Relaxed structures: SbS

One point defect at a time was put into SbS: S-on-Sb antisite (site 3 of 3); S vacancy (site 3 of 3). The perfect cell has 36 atoms. Its lattice was held, and the atoms relaxed.

A neutral S-on-Sb antisite (site 3 of 3) in SbS (P-3m1), 36-atom cell, spin-polarized, relaxed in rev-vdW-DF2 (VASP):
{"group": "P31m", "cell": {"a": 6.917, "c": 22.047}, "sites": [["S", "1a", 0, 0, 0.0627], ["S", "1a", 0, 0, 0.516], ["S", "1a", 0, 0, 0.7933], ["S", "2b", "1/3", "2/3", 0.0626], ["S", "2b", "1/3", "2/3", 0.7963], ["S", "3c", 0, 0.3281, 0.6509], ["S", "3c", 0, 0.3396, 0.3509], ["S", "3c", 0, 0.6645, 0.9405], ["S", "3c", 0, 0.6719, 0.2076], ["Sb", "1a", 0, 0, 0.283], ["Sb", "2b", "1/3", "2/3", 0.2845], ["Sb", "2b", "1/3", "2/3", 0.539], ["Sb", "3c", 0, 0.3338, 0.1248], ["Sb", "3c", 0, 0.3364, 0.8773], ["Sb", "3c", 0, 0.6695, 0.4584], ["Sb", "3c", 0, 0.6697, 0.7163]]}

A neutral S vacancy (site 3 of 3) in SbS (P-3m1), 36-atom cell, relaxed in rev-vdW-DF2 (VASP):
35
Lattice="5.9901 3.4584 0 -5.9901 3.4584 0 0 0 22.0467" pbc="T T T"
S 0.011 2.469 1.348
S -2.137 5.665 1.348
S 2.038 5.736 1.376
Sb 1.946 3.403 2.73
Sb -1.979 3.523 2.73
Sb 0.118 6.844 2.843
S -4.106 4.539 4.487
S 0.002 4.737 4.487
S 4.011 4.596 4.686
Sb -0.073 2.009 6.373
Sb 4.21 2.51 6.373
Sb 2.005 5.755 6.406
S -1.961 3.376 7.625
S 2.082 3.462 7.625
Sb 1.949 1.128 10.068
Sb 3.999 4.603 10.124
Sb -0.006 4.658 10.068
Sb 0.006 2.345 11.786
Sb -2.032 5.732 11.786
Sb 1.984 5.766 11.804
S -2.021 3.467 14.376
S 1.973 3.468 14.376
S 5.937 3.484 14.361
Sb 1.961 1.177 15.812
Sb -0.043 4.623 15.812
Sb 3.967 4.621 15.8
S -0.026 2.345 17.545
S 3.942 2.301 17.545
S 1.965 5.778 17.576
Sb -2.046 3.471 19.341
Sb 1.957 3.487 19.341
Sb 5.96 3.471 19.345
S 1.938 1.15 20.732
S 3.962 4.625 20.748
S -0.031 4.656 20.732
